Relaxed structures: PdAl

The outermost plane of Al on both faces of a (110) film of PdAl was replaced by Zn, Ga or In. The film has 24 atoms in its cell. They relaxed, at the in-plane lattice that an earlier step gave it.

A (110) film of PdAl, about 10 Å thick, relaxed in PBEsol:
24
Lattice="4.8505 0 0 0 6.8596 0 0 0 22.8686" pbc="T T F"
Al 2.934 6.74 6.658
Pd 0.509 6.161 7.226
Al 1.908 4.043 7.265
Pd 4.326 3.488 7.862
Pd 1.917 1.696 8.128
Al 4.392 1.124 8.771
Pd 2.932 5.827 8.982
Al 0.461 5.142 9.54
Al 2.898 3.375 9.916
Al 1.956 0.646 10.587
Pd 0.506 2.731 10.59
Pd 4.365 0.034 11.244
Pd 1.94 5.111 11.624
Pd 2.931 2.414 12.279
Al 4.381 4.498 12.281
Al 0.473 1.769 12.952
Al 2.886 0.003 13.329
Pd 0.507 6.178 13.887
Al 1.967 4.02 14.098
Pd 4.342 3.449 14.741
Pd 1.901 1.656 15.007
Al 4.334 1.102 15.604
Pd 2.935 5.844 15.643
Al 0.509 5.264 16.211

A (110) film of PdAl, about 10 Å thick, with Zn for the outermost Al, relaxed in PBEsol:
24
Lattice="4.8505 0 0 0 6.8596 0 0 0 22.5521" pbc="T T F"
Zn 2.91 6.796 6.498
Al 1.927 4.063 7.124
Pd 0.496 6.158 7.135
Pd 4.347 3.487 7.701
Pd 1.901 1.727 8
Al 4.378 1.134 8.621
Pd 2.94 5.812 8.812
Al 0.457 5.125 9.404
Al 2.905 3.382 9.761
Al 1.962 0.647 10.415
Pd 0.509 2.729 10.437
Pd 4.371 0.024 11.088
Pd 1.945 5.121 11.464
Pd 2.935 2.416 12.116
Al 4.387 4.498 12.137
Al 0.48 1.763 12.791
Al 2.882 0.02 13.149
Pd 0.514 6.193 13.741
Al 1.953 4.011 13.931
Pd 4.326 3.418 14.552
Pd 1.922 1.658 14.851
Al 4.352 1.081 15.428
Pd 2.922 5.847 15.417
Zn 0.484 5.209 16.054

A (110) film of PdAl, about 10 Å thick, with Ga for the outermost Al, relaxed in PBEsol:
24
Lattice="4.8505 0 0 0 6.8596 0 0 0 22.5521" pbc="T T F"
Ga 2.934 6.732 6.409
Al 1.914 4.03 7.113
Pd 0.505 6.151 7.062
Pd 4.334 3.478 7.709
Pd 1.92 1.688 7.984
Al 4.39 1.114 8.617
Pd 2.922 5.818 8.809
Al 0.455 5.146 9.377
Al 2.9 3.376 9.761
Al 1.957 0.645 10.421
Pd 0.508 2.734 10.435
Pd 4.363 0.031 11.086
Pd 1.938 5.114 11.466
Pd 2.933 2.411 12.117
Al 4.383 4.5 12.131
Al 0.475 1.768 12.791
Al 2.88 6.859 13.175
Pd 0.497 6.186 13.743
Al 1.965 4.031 13.935
Pd 4.346 3.456 14.568
Pd 1.909 1.667 14.843
Al 4.339 1.114 15.439
Pd 2.93 5.853 15.49
Ga 0.509 5.272 16.143

A (110) film of PdAl, about 10 Å thick, with In for the outermost Al, relaxed in PBEsol:
24
Lattice="4.8505 0 0 0 6.8596 0 0 0 22.5521" pbc="T T F"
In 2.961 6.841 6.092
Al 1.914 4.032 7.125
Pd 0.521 6.139 7.07
Pd 4.332 3.468 7.71
Pd 1.906 1.71 8.012
Al 4.382 1.103 8.635
Pd 2.92 5.827 8.775
Al 0.449 5.146 9.374
Al 2.9 3.392 9.767
Al 1.956 0.643 10.411
Pd 0.504 2.738 10.439
Pd 4.36 0.02 11.093
Pd 1.934 5.125 11.459
Pd 2.929 2.406 12.113
Al 4.381 4.502 12.141
Al 0.475 1.752 12.785
Al 2.874 6.858 13.178
Pd 0.495 6.178 13.777
Al 1.957 4.042 13.917
Pd 4.331 3.435 14.54
Pd 1.906 1.677 14.842
Al 4.339 1.113 15.427
Pd 2.946 5.866 15.482
In 0.535 5.164 16.46
